Relaxed structures: Ta3Sn

A uniaxial stress strained Ta3Sn along [111]. Positive strain is tensile. The atoms and the rest of the lattice relaxed, so that the only stress is the imposed one.

Ta3Sn (Pm-3n), -0.5% uniaxial strain along [111], relaxed in r2SCAN (our DFT code) (doubtful: the k-mesh, or the interpolation on it, may be too coarse):
{"group": "R-3c", "cell": {"a": 7.507, "c": 9.125}, "sites": [["Sn", "6b", 0, 0, 0], ["Ta", "18e", 0, 0.252, 0.75]]}

Ta3Sn (Pm-3n), -0.5% uniaxial strain along [111], relaxed in PBEsol (our DFT code) (doubtful: the k-mesh, or the interpolation on it, may be too coarse):
{"group": "R-3c", "cell": {"a": 7.465, "c": 9.068}, "sites": [["Sn", "6b", 0, 0, 0], ["Ta", "18e", 0, 0.2531, 0.75]]}

Ta3Sn (Pm-3n), -0.5% uniaxial strain along [111], relaxed in r2SCAN-L (VASP) (doubtful: the k-mesh, or the interpolation on it, may be too coarse):
{"group": "R-3c", "cell": {"a": 7.528, "c": 9.15}, "sites": [["Sn", "6b", 0, 0, 0], ["Ta", "18e", 0, 0.2521, 0.75]]}

Ta3Sn (Pm-3n), -1% uniaxial strain along [111], relaxed in r2SCAN (our DFT code) (doubtful: the k-mesh, or the interpolation on it, may be too coarse):
{"group": "R-3c", "cell": {"a": 7.526, "c": 9.079}, "sites": [["Sn", "6b", 0, 0, 0], ["Ta", "18e", 0, 0.2539, 0.75]]}

Ta3Sn (Pm-3n), -1% uniaxial strain along [111], relaxed in PBEsol (our DFT code) (doubtful: the k-mesh, or the interpolation on it, may be too coarse):
{"group": "R-3c", "cell": {"a": 7.482, "c": 9.022}, "sites": [["Sn", "6b", 0, 0, 0], ["Ta", "18e", 0, 0.2549, 0.75]]}

Ta3Sn (Pm-3n), -1% uniaxial strain along [111], relaxed in r2SCAN-L (VASP) (doubtful: the k-mesh, or the interpolation on it, may be too coarse):
{"group": "R-3c", "cell": {"a": 7.548, "c": 9.104}, "sites": [["Sn", "6b", 0, 0, 0], ["Ta", "18e", 0, 0.254, 0.75]]}

Ta3Sn (Pm-3n), -1.5% uniaxial strain along [111], relaxed in r2SCAN (our DFT code) (doubtful: the k-mesh, or the interpolation on it, may be too coarse):
{"group": "R-3c", "cell": {"a": 7.544, "c": 9.033}, "sites": [["Sn", "6b", 0, 0, 0], ["Ta", "18e", 0, 0.2554, 0.75]]}

Ta3Sn (Pm-3n), -1.5% uniaxial strain along [111], relaxed in PBEsol (our DFT code) (doubtful: the k-mesh, or the interpolation on it, may be too coarse):
{"group": "R-3c", "cell": {"a": 7.499, "c": 8.976}, "sites": [["Sn", "6b", 0, 0, 0], ["Ta", "18e", 0, 0.256, 0.75]]}

Ta3Sn (Pm-3n), -1.5% uniaxial strain along [111], relaxed in LDA (VASP) (doubtful: the k-mesh, or the interpolation on it, may be too coarse):
{"group": "R-3c", "cell": {"a": 7.464, "c": 8.931}, "sites": [["Sn", "6b", 0, 0, 0], ["Ta", "18e", 0, 0.2568, 0.75]]}

Ta3Sn (Pm-3n), -1.5% uniaxial strain along [111], relaxed in r2SCAN-L (VASP) (doubtful: the k-mesh, or the interpolation on it, may be too coarse):
{"group": "R-3c", "cell": {"a": 7.566, "c": 9.058}, "sites": [["Sn", "6b", 0, 0, 0], ["Ta", "18e", 0, 0.2554, 0.75]]}

Ta3Sn (Pm-3n), -1.5% uniaxial strain along [111], other dimensions held, relaxed in r2SCAN (our DFT code):
{"group": "R-3c", "cell": {"a": 7.488, "c": 9.033}, "sites": [["Sn", "6b", 0, 0, 0], ["Ta", "18e", 0, 0.2539, 0.75]]}

Ta3Sn (Pm-3n), -1.5% uniaxial strain along [111], other dimensions held, relaxed in PBEsol (our DFT code):
{"group": "R-3c", "cell": {"a": 7.441, "c": 8.976}, "sites": [["Sn", "6b", 0, 0, 0], ["Ta", "18e", 0, 0.2547, 0.75]]}

Ta3Sn (Pm-3n), -1.5% uniaxial strain along [111], other dimensions held, relaxed in r2SCAN-L (VASP):
{"group": "R-3c", "cell": {"a": 7.509, "c": 9.058}, "sites": [["Sn", "6b", 0, 0, 0], ["Ta", "18e", 0, 0.2539, 0.75]]}
